Relaxed structures: Li2CuAs

In Li2CuAs, one Li atom in 36 was replaced by Na, Zn or Cd. All runs used one cell of 72 atoms, in which the atoms and the lattice relaxed.

Li2CuAs (P-3m1), relaxed in r2SCAN:
{"group": "P-3m1", "cell": {"a": 4.155, "c": 7.921}, "sites": [["As", "2d", "1/3", "2/3", 0.2502], ["Cu", "2c", 0, 0, 0.2491], ["Li", "2d", "1/3", "2/3", 0.5865], ["Li", "2d", "1/3", "2/3", 0.914]]}

Li2CuAs (started in P-3m1), relaxed in HSE06:
{"group": "P6_3/mmc", "cell": {"a": 4.191, "c": 7.876}, "sites": [["As", "2c", "1/3", "2/3", 0.25], ["Cu", "2b", 0, 0, 0.25], ["Li", "4f", "1/3", "2/3", 0.5864]]}

Na substituting for Li in Li2CuAs (P-3m1), 1 in 36, relaxed in r2SCAN:
{"group": "R3m", "cell": {"a": 12.485, "c": 23.928}, "sites": [["As", "3a", 0, 0, 0.3061], ["As", "3a", 0, 0, 0.638], ["As", "3a", 0, 0, 0.9639], ["As", "9b", 0.221, 0.442, 0.8076], ["As", "9b", 0.2217, 0.1109, 0.4726], ["As", "9b", 0.2221, 0.4442, 0.4713], ["As", "18c", 0.0001, 0.3334, 0.6394], ["Cu", "9b", 0.1093, 0.5546, 0.8101], ["Cu", "9b", 0.1107, 0.2214, 0.9712], ["Cu", "9b", 0.1107, 0.2215, 0.8058], ["Cu", "9b", 0.1108, 0.2216, 0.6375], ["Cu", "9b", 0.1111, 0.2221, 0.3058], ["Cu", "9b", 0.1111, 0.2222, 0.4727], ["Li", "3a", 0, 0, 0.1943], ["Li", "3a", 0, 0, 0.418], ["Li", "3a", 0, 0, 0.5269], ["Li", "3a", 0, 0, 0.7498], ["Li", "3a", 0, 0, 0.8567], ["Li", "9b", 0.2179, 0.4358, 0.6919], ["Li", "9b", 0.2208, 0.1104, 0.9164], ["Li", "9b", 0.2218, 0.4435, 0.2508], ["Li", "9b", 0.2218, 0.1109, 0.2516], ["Li", "9b", 0.2219, 0.4437, 0.027], ["Li", "9b", 0.2219, 0.4439, 0.3598], ["Li", "18c", 0.0001, 0.3345, 0.7519], ["Li", "18c", 0.002, 0.335, 0.5274], ["Na", "3a", 0, 0, 0.0784]]}

Na substituting for Li in Li2CuAs (P-3m1), 1 in 36, relaxed in PBEsol:
{"group": "R3m", "cell": {"a": 12.386, "c": 23.844}, "sites": [["As", "3a", 0, 0, 0.3061], ["As", "3a", 0, 0, 0.638], ["As", "3a", 0, 0, 0.9638], ["As", "9b", 0.2211, 0.4421, 0.8076], ["As", "9b", 0.2217, 0.1109, 0.4726], ["As", "9b", 0.2221, 0.4442, 0.4712], ["As", "18c", 0, 0.3332, 0.9727], ["Cu", "9b", 0.1093, 0.5547, 0.8111], ["Cu", "9b", 0.1107, 0.2215, 0.8059], ["Cu", "9b", 0.1108, 0.2215, 0.9709], ["Cu", "9b", 0.1108, 0.2217, 0.637], ["Cu", "9b", 0.1111, 0.2221, 0.3054], ["Cu", "9b", 0.1111, 0.2222, 0.4731], ["Li", "3a", 0, 0, 0.1949], ["Li", "3a", 0, 0, 0.4178], ["Li", "3a", 0, 0, 0.5274], ["Li", "3a", 0, 0, 0.7494], ["Li", "3a", 0, 0, 0.8569], ["Li", "9b", 0.2179, 0.4357, 0.6923], ["Li", "9b", 0.221, 0.1105, 0.9159], ["Li", "9b", 0.2216, 0.4432, 0.2503], ["Li", "9b", 0.2218, 0.1109, 0.2512], ["Li", "9b", 0.222, 0.4439, 0.3601], ["Li", "9b", 0.222, 0.444, 0.0273], ["Li", "18c", 0.0002, 0.3348, 0.7516], ["Li", "18c", 0.0023, 0.3351, 0.5278], ["Na", "3a", 0, 0, 0.078]]}

Na substituting for Li in Li2CuAs (P-3m1), 1 in 36, relaxed in HSE06:
{"group": "R3m", "cell": {"a": 12.593, "c": 23.791}, "sites": [["As", "3a", 0, 0, 0.3061], ["As", "3a", 0, 0, 0.6379], ["As", "3a", 0, 0, 0.9635], ["As", "9b", 0.2209, 0.4418, 0.8076], ["As", "9b", 0.2217, 0.1109, 0.4726], ["As", "9b", 0.2221, 0.4441, 0.4712], ["As", "18c", 0.0002, 0.3334, 0.6394], ["Cu", "9b", 0.1093, 0.5546, 0.8102], ["Cu", "9b", 0.1107, 0.2213, 0.8057], ["Cu", "9b", 0.1107, 0.2214, 0.971], ["Cu", "9b", 0.1108, 0.2215, 0.6375], ["Cu", "9b", 0.1111, 0.2222, 0.306], ["Cu", "9b", 0.1111, 0.2222, 0.4726], ["Li", "3a", 0, 0, 0.1943], ["Li", "3a", 0, 0, 0.4181], ["Li", "3a", 0, 0, 0.5268], ["Li", "3a", 0, 0, 0.7497], ["Li", "3a", 0, 0, 0.8563], ["Li", "9b", 0.2176, 0.4352, 0.692], ["Li", "9b", 0.2203, 0.1102, 0.9163], ["Li", "9b", 0.2218, 0.4436, 0.027], ["Li", "9b", 0.2218, 0.4436, 0.2509], ["Li", "9b", 0.2219, 0.4438, 0.3598], ["Li", "9b", 0.2219, 0.111, 0.2517], ["Li", "18c", 0.001, 0.3334, 0.0853], ["Li", "18c", 0.0022, 0.3352, 0.5273], ["Na", "3a", 0, 0, 0.0786]]}

Zn substituting for Li in Li2CuAs (P-3m1), 1 in 36, relaxed in r2SCAN:
{"group": "R3m", "cell": {"a": 12.475, "c": 23.673}, "sites": [["As", "3a", 0, 0, 0.3059], ["As", "3a", 0, 0, 0.639], ["As", "3a", 0, 0, 0.9776], ["As", "9b", 0.2213, 0.4427, 0.8056], ["As", "9b", 0.2218, 0.4435, 0.1387], ["As", "9b", 0.2219, 0.4439, 0.4729], ["As", "18c", 0.0003, 0.3335, 0.3054], ["Cu", "9b", 0.1098, 0.2195, 0.1343], ["Cu", "9b", 0.1098, 0.2196, 0.8045], ["Cu", "9b", 0.1101, 0.5551, 0.6394], ["Cu", "9b", 0.1108, 0.2215, 0.4725], ["Cu", "9b", 0.1108, 0.2216, 0.639], ["Cu", "9b", 0.111, 0.5555, 0.9725], ["Li", "3a", 0, 0, 0.1955], ["Li", "3a", 0, 0, 0.4176], ["Li", "3a", 0, 0, 0.527], ["Li", "3a", 0, 0, 0.7504], ["Li", "3a", 0, 0, 0.8608], ["Li", "9b", 0.2203, 0.4405, 0.6941], ["Li", "9b", 0.2203, 0.4406, 0.5848], ["Li", "9b", 0.221, 0.1105, 0.6936], ["Li", "9b", 0.2214, 0.1107, 0.5843], ["Li", "9b", 0.2215, 0.1107, 0.3605], ["Li", "9b", 0.2222, 0.4444, 0.9183], ["Li", "18c", 0.0007, 0.3366, 0.0836], ["Li", "18c", 0.0023, 0.3338, 0.1937], ["Zn", "3a", 0, 0, 0.0844]]}

Zn substituting for Li in Li2CuAs (P-3m1), 1 in 36, relaxed in PBEsol:
{"group": "R3m", "cell": {"a": 12.378, "c": 23.607}, "sites": [["As", "3a", 0, 0, 0.306], ["As", "3a", 0, 0, 0.6391], ["As", "3a", 0, 0, 0.977], ["As", "9b", 0.2212, 0.4424, 0.8058], ["As", "9b", 0.2218, 0.4435, 0.1388], ["As", "9b", 0.2219, 0.4438, 0.4729], ["As", "18c", 0.0004, 0.3335, 0.3053], ["Cu", "9b", 0.1098, 0.2196, 0.8048], ["Cu", "9b", 0.1099, 0.2198, 0.1336], ["Cu", "9b", 0.1102, 0.5551, 0.6393], ["Cu", "9b", 0.1108, 0.2215, 0.4724], ["Cu", "9b", 0.1108, 0.2217, 0.6391], ["Cu", "9b", 0.111, 0.5555, 0.9729], ["Li", "3a", 0, 0, 0.1951], ["Li", "3a", 0, 0, 0.4173], ["Li", "3a", 0, 0, 0.5273], ["Li", "3a", 0, 0, 0.7503], ["Li", "3a", 0, 0, 0.8612], ["Li", "9b", 0.2205, 0.4409, 0.5845], ["Li", "9b", 0.2206, 0.4412, 0.6946], ["Li", "9b", 0.2208, 0.1104, 0.694], ["Li", "9b", 0.2213, 0.1107, 0.584], ["Li", "9b", 0.2219, 0.111, 0.361], ["Li", "9b", 0.2221, 0.111, 0.2514], ["Li", "18c", 0.0002, 0.3364, 0.0834], ["Li", "18c", 0.0024, 0.3337, 0.1939], ["Zn", "3a", 0, 0, 0.0838]]}

Zn substituting for Li in Li2CuAs (P-3m1), 1 in 36, relaxed in HSE06:
{"group": "R3m", "cell": {"a": 12.572, "c": 23.556}, "sites": [["As", "3a", 0, 0, 0.306], ["As", "3a", 0, 0, 0.6389], ["As", "3a", 0, 0, 0.9769], ["As", "9b", 0.222, 0.444, 0.4728], ["As", "9b", 0.222, 0.444, 0.8054], ["As", "9b", 0.222, 0.4441, 0.1388], ["As", "18c", 0.0003, 0.3335, 0.3054], ["Cu", "9b", 0.1099, 0.555, 0.6392], ["Cu", "9b", 0.1101, 0.2201, 0.8041], ["Cu", "9b", 0.1107, 0.2214, 0.6388], ["Cu", "9b", 0.1107, 0.2215, 0.1361], ["Cu", "9b", 0.1108, 0.2217, 0.4727], ["Cu", "9b", 0.111, 0.5555, 0.9723], ["Li", "3a", 0, 0, 0.1959], ["Li", "3a", 0, 0, 0.4176], ["Li", "3a", 0, 0, 0.5273], ["Li", "3a", 0, 0, 0.7503], ["Li", "3a", 0, 0, 0.8606], ["Li", "9b", 0.2197, 0.4394, 0.6937], ["Li", "9b", 0.2202, 0.4404, 0.5847], ["Li", "9b", 0.2212, 0.1106, 0.6936], ["Li", "9b", 0.2213, 0.1107, 0.3605], ["Li", "9b", 0.2215, 0.1108, 0.5842], ["Li", "9b", 0.222, 0.111, 0.2515], ["Li", "18c", 0.0014, 0.3366, 0.0837], ["Li", "18c", 0.0022, 0.3342, 0.1938], ["Zn", "3a", 0, 0, 0.0841]]}

Cd substituting for Li in Li2CuAs (P-3m1), 1 in 36, relaxed in r2SCAN:
{"group": "R3m", "cell": {"a": 12.496, "c": 23.8}, "sites": [["As", "3a", 0, 0, 0.3064], ["As", "3a", 0, 0, 0.6383], ["As", "3a", 0, 0, 0.9688], ["As", "9b", 0.2203, 0.4407, 0.8073], ["As", "9b", 0.2219, 0.4437, 0.472], ["As", "9b", 0.2222, 0.4444, 0.139], ["As", "18c", 0.0003, 0.3335, 0.3058], ["Cd", "3a", 0, 0, 0.0798], ["Cu", "9b", 0.1096, 0.2192, 0.804], ["Cu", "9b", 0.1103, 0.5551, 0.6381], ["Cu", "9b", 0.1106, 0.2211, 0.6378], ["Cu", "9b", 0.1108, 0.2216, 0.4729], ["Cu", "9b", 0.1111, 0.5555, 0.9729], ["Cu", "9b", 0.1111, 0.2222, 0.1393], ["Li", "3a", 0, 0, 0.1963], ["Li", "3a", 0, 0, 0.4179], ["Li", "3a", 0, 0, 0.5272], ["Li", "3a", 0, 0, 0.7494], ["Li", "3a", 0, 0, 0.8578], ["Li", "9b", 0.2167, 0.4335, 0.693], ["Li", "9b", 0.2211, 0.4421, 0.5839], ["Li", "9b", 0.2214, 0.1107, 0.6933], ["Li", "9b", 0.2214, 0.1107, 0.2522], ["Li", "9b", 0.2221, 0.111, 0.3606], ["Li", "9b", 0.2222, 0.4444, 0.2508], ["Li", "18c", 0.0002, 0.3325, 0.5275], ["Li", "18c", 0.0015, 0.3313, 0.4177]]}

Cd substituting for Li in Li2CuAs (P-3m1), 1 in 36, relaxed in PBEsol:
{"group": "R3m", "cell": {"a": 12.395, "c": 23.728}, "sites": [["As", "3a", 0, 0, 0.3063], ["As", "3a", 0, 0, 0.6381], ["As", "3a", 0, 0, 0.9686], ["As", "9b", 0.2203, 0.4406, 0.8074], ["As", "9b", 0.2218, 0.4437, 0.4721], ["As", "9b", 0.2222, 0.4444, 0.1391], ["As", "18c", 0.0003, 0.3335, 0.3058], ["Cd", "3a", 0, 0, 0.0793], ["Cu", "9b", 0.1096, 0.2193, 0.8037], ["Cu", "9b", 0.1104, 0.5552, 0.6386], ["Cu", "9b", 0.1106, 0.2213, 0.6379], ["Cu", "9b", 0.1108, 0.2216, 0.4729], ["Cu", "9b", 0.111, 0.2221, 0.1389], ["Cu", "9b", 0.1111, 0.5555, 0.9731], ["Li", "3a", 0, 0, 0.196], ["Li", "3a", 0, 0, 0.4175], ["Li", "3a", 0, 0, 0.5275], ["Li", "3a", 0, 0, 0.749], ["Li", "3a", 0, 0, 0.858], ["Li", "9b", 0.2172, 0.4343, 0.6936], ["Li", "9b", 0.2211, 0.4422, 0.5836], ["Li", "9b", 0.2212, 0.1106, 0.2519], ["Li", "9b", 0.2214, 0.1107, 0.6937], ["Li", "9b", 0.2221, 0.111, 0.361], ["Li", "9b", 0.2222, 0.4444, 0.2505], ["Li", "18c", 0.0001, 0.3324, 0.5278], ["Li", "18c", 0.0013, 0.3314, 0.4174]]}

Cd substituting for Li in Li2CuAs (P-3m1), 1 in 36, relaxed in HSE06:
{"group": "R3m", "cell": {"a": 12.592, "c": 23.668}, "sites": [["As", "3a", 0, 0, 0.3066], ["As", "3a", 0, 0, 0.6383], ["As", "3a", 0, 0, 0.9686], ["As", "9b", 0.2208, 0.4416, 0.8071], ["As", "9b", 0.2219, 0.4438, 0.472], ["As", "9b", 0.2219, 0.111, 0.4724], ["As", "18c", 0.0003, 0.3335, 0.3058], ["Cd", "3a", 0, 0, 0.0799], ["Cu", "9b", 0.1097, 0.2195, 0.8037], ["Cu", "9b", 0.11, 0.555, 0.8068], ["Cu", "9b", 0.1102, 0.5551, 0.6385], ["Cu", "9b", 0.1105, 0.221, 0.6375], ["Cu", "9b", 0.1108, 0.2216, 0.4729], ["Cu", "9b", 0.111, 0.5555, 0.9727], ["Li", "3a", 0, 0, 0.1967], ["Li", "3a", 0, 0, 0.4179], ["Li", "3a", 0, 0, 0.5274], ["Li", "3a", 0, 0, 0.7492], ["Li", "3a", 0, 0, 0.8576], ["Li", "9b", 0.2164, 0.4327, 0.693], ["Li", "9b", 0.2212, 0.4423, 0.5838], ["Li", "9b", 0.2214, 0.1107, 0.6934], ["Li", "9b", 0.2216, 0.1108, 0.2521], ["Li", "9b", 0.2217, 0.1109, 0.3607], ["Li", "9b", 0.2222, 0.4443, 0.2508], ["Li", "18c", 0.0005, 0.3324, 0.5276], ["Li", "18c", 0.0012, 0.331, 0.4176]]}
